Tetragonal Zr8Au from first principles

The starting structure is a calculated one from the Alexandria database (agm003266848).

Our DFT code relaxed the cell in r2SCAN, with our DFT code's soft PAW datasets, plane waves to 500 eV, Gaussian smearing of 0.1 eV. That geometry also served for the hybrid HSE06 (our DFT code). A copy was also relaxed with PBEsol (our DFT code) and the machine-learned potential PET-OMAD-S.

Computing times, on virtual CPUs of a shared AMD EPYC server
Method | k-points | One run
r2SCAN (our DFT code) | 8×8×8 | 1.7 min on 1 CPU
r2SCAN (VASP) | 8×8×8 | not given
PBEsol (our DFT code) | 8×8×8 | 52 s on 1 CPU
r2SCAN+SOC (our DFT code) | 8×8×8 | 1.9 min on 2 CPUs
HSE06 (our DFT code) | 8×8×8 | 78 s on 16 CPUs
HISS (our DFT code) | 8×8×8 | 49 s on 16 CPUs
PET-OMAD-S | n/a | under 1 s on 1 CPU
One run is the wall time to compute the 9-atom cell from scratch, at fixed geometry with those k-points, plus any analysis of its bands, orbitals and charges, which differs between methods.

HSE06 tends to make a metal's bands too wide and its moments too large, so a GGA is often nearer to measurement. The density of states is a broadened average over interpolated bands, and can be 20% or more from the value at the Fermi level itself.

{"space_group": "I4/mmm (No. 139)", "abc_angstrom": [9.615, 9.615, 4.344], "angles": [90, 90, 90], "sites": [["Zr", "8h", 0.3341, 0.3341, 0], ["Zr", "8i", 0, 0.3323, 0], ["Au", "2a", 0, 0, 0]]}

Property | r2SCAN | HSE06 | PBEsol | PET-OMAD-S
Formation energy (eV/atom) | −0.082 | n/a | −0.106 | −0.129
Volume per atom (Å³) | 22.31 | n/a | 21.37 | 21.23
Bulk modulus (GPa) | n/a | n/a | 105 | 94
Density of states at E_F (states/eV per atom) | 1.24 | 0.98 | 1.32 | n/a
Shear modulus (GPa) | n/a | n/a | 22 | 22
Debye temperature from elasticity (K) | n/a | n/a | 203 | 199
Highest phonon at Γ (cm⁻¹) | n/a | n/a | 193 | 187

It has no band gap in r2SCAN, and the states at the Fermi level are mainly Zr d. It has none in HSE06 or HISS either.

At 0 K, PBEsol finds no imaginary vibration at the zone centre.